Crystal record: Ti8CuRuRh2 (I4/mmm)

Ti8CuRuRh2 was modelled from Zr4RuRh (P4/mmm) by replacing 50% of the Ru by Cu in an ordered pattern, then replacing Zr by Ti.

The geometry is from r2SCAN (500 eV cutoff) under symmetry constraints. Values from the hybrid HSE06, PBEsol and the machine-learned potential PET-MAD-S 1.6 follow a separate relaxation.

Computing times, on virtual CPUs of a shared AMD EPYC server
Method | k-points | One run
r2SCAN | 7×7×7 | 2 min on 1 CPU
PBEsol | 7×7×7 | 72 s on 1 CPU
r2SCAN+SOC | 7×7×7 | 2.2 min on 4 CPUs
HSE06 | 7×7×7 | 72 s on 12 CPUs
PET-MAD-S 1.6 | n/a | under 1 s on 1 CPU
One run is the wall time to compute the 12-atom cell from scratch, at fixed geometry with those k-points, plus any analysis of its bands, orbitals and charges, which differs between methods.

HSE06 tends to make a metal's bands too wide and its moments too large, so a GGA is often nearer to measurement. The density of states is a broadened average over interpolated bands, and can be 20% or more from the value at the Fermi level itself.

The crystal is tetragonal, I4/mmm (No. 139), with a = 4.297 Å, c = 19.713 Å. Its sites are Ti 4e (0, 0, 0.1697), 4e (0, 0, 0.3307), 8g (0, 1/2, 0.0795); Cu 2a (0, 0, 0); Ru 2b (0, 0, 1/2); Rh 4d (0, 1/2, 1/4).

Property | Method and value
Formation energy (eV/atom) | r2SCAN gives −0.505, HSE06 gives −0.561, PBEsol gives −0.472, PET-MAD-S 1.6 gives −0.508
Volume per atom (Å³) | r2SCAN gives 15.17, HSE06 gives 15.06, PBEsol gives 14.81, PET-MAD-S 1.6 gives 15.24
Bulk modulus (GPa) | PBEsol gives 168, PET-MAD-S 1.6 gives 137
Density of states within 0.4 eV of E_F (states/eV per atom) | r2SCAN gives 0.65, HSE06 gives 0.43, PBEsol gives 0.72
Shear modulus (GPa) | PBEsol gives 81, PET-MAD-S 1.6 gives 65
Debye temperature from elasticity (K) | PBEsol gives 460, PET-MAD-S 1.6 gives 414
Highest phonon at Γ (cm⁻¹) | r2SCAN gives 332, PBEsol gives 328, PET-MAD-S 1.6 gives 316

It has no band gap in r2SCAN, and the states at the Fermi level are mainly Ti d. It has none in HSE06 either.

At 0 K, r2SCAN finds no imaginary vibration at the zone centre.